Monoclinic Li3ClIBr from first principles

This crystal was derived from Li3ClI2 (Imm2) by replacing 50% of the I by Br in an ordered pattern.

r2SCAN: meta-GGA DFT (our DFT code), gave the structure
HSE06: hybrid DFT (VASP), at the r2SCAN geometry
PBEsol: plane-wave DFT (our DFT code), relaxed for itself

Computing times, on virtual CPUs of a shared AMD EPYC server
Method | k-points | One run
r2SCAN (our DFT code) | 4×4×4 | 71 s on 1 CPU
PBEsol (our DFT code) | 4×4×4 | 49 s on 1 CPU
r2SCAN+SOC (our DFT code) | 4×4×4 | 81 s on 2 CPUs
CAM-B3LYP (VASP) | 2×2×2 | not given
HSE06 (VASP) | 2×2×2 | not given
One run is the wall time to compute the 12-atom cell from scratch, at fixed geometry with those k-points, plus any analysis of its bands, orbitals and charges, which differs between methods.

Spin-orbit coupling is left out of the properties listed below, though the crystal holds I. The formation energy's elemental references include the Br2 molecule and the I2 molecule.

The crystal is monoclinic (Cc). Its primitive cell in POSCAR format:
Li3ClIBr
1.0
0 -4.1949 5.8654
0 -4.1901 -5.8618
6.2926 2.0975 -2.9327
Li Cl I Br
6 2 2 2
Direct
0.9913 0.9934 0.9723
0.519 0.4934 0.0277
0.3684 0.9529 0.7037
0.8929 0.478 0.68
0.1647 0.4529 0.2963
0.7129 0.978 0.32
0.6546 0.8488 0.0072
0.1474 0.3488 0.9928
0.3105 0.8527 0.3216
0.489 0.3527 0.6784
0.816 0.3497 0.3335
0.9824 0.8497 0.6665

Band gap (eV): r2SCAN gives 5.08, HSE06 gives 5.52, PBEsol gives 4.34
Formation energy (eV/atom): r2SCAN gives −1.789, PBEsol gives −1.621
Volume per atom (Å³): r2SCAN gives 25.78, PBEsol gives 25.11
Mean static permittivity: r2SCAN gives 4.9, PBEsol gives 5.0

In r2SCAN the gap is nearly direct in this ordered cell; the valence edge is mainly I p. CAM-B3LYP typically makes a semiconductor's gap 2.5 eV too wide. The hybrid CAM-B3LYP in the program VASP disagrees on the band gap, giving 8.31 eV. MS-B86bl in the program VASP has no result, as its relaxation didn't settle in 14 steps.

At 0 K, r2SCAN finds no imaginary vibration at the zone centre. Its r2SCAN energy of mixing from Li3ClI2 and Li3ClBr2 in the Imm2 structure is +3 meV/atom.